Relaxed structures: CoNi

In CoNi, every Co atom was replaced by Fe or Ir. Each began in the structure of CoNi, and the atoms and the lattice relaxed within its symmetry.

CoNi (P4/mmm), spin-polarized, relaxed in r2SCAN (VASP):
{"group": "P4/mmm", "cell": {"a": 2.429, "c": 3.6}, "sites": [["Co", "1d", 0.5, 0.5, 0.5], ["Ni", "1a", 0, 0, 0]]}

IrNi (P4/mmm), held on the lattice of CoNi, spin-polarized, relaxed in PBEsol (VASP):
{"group": "P4/mmm", "cell": {"a": 2.422, "c": 3.536}, "sites": [["Ir", "1d", 0.5, 0.5, 0.5], ["Ni", "1a", 0, 0, 0]]}

IrNi (P4/mmm), held on the lattice of CoNi, spin-polarized, relaxed in r2SCAN (VASP):
{"group": "P4/mmm", "cell": {"a": 2.43, "c": 3.6}, "sites": [["Ir", "1d", 0.5, 0.5, 0.5], ["Ni", "1a", 0, 0, 0]]}
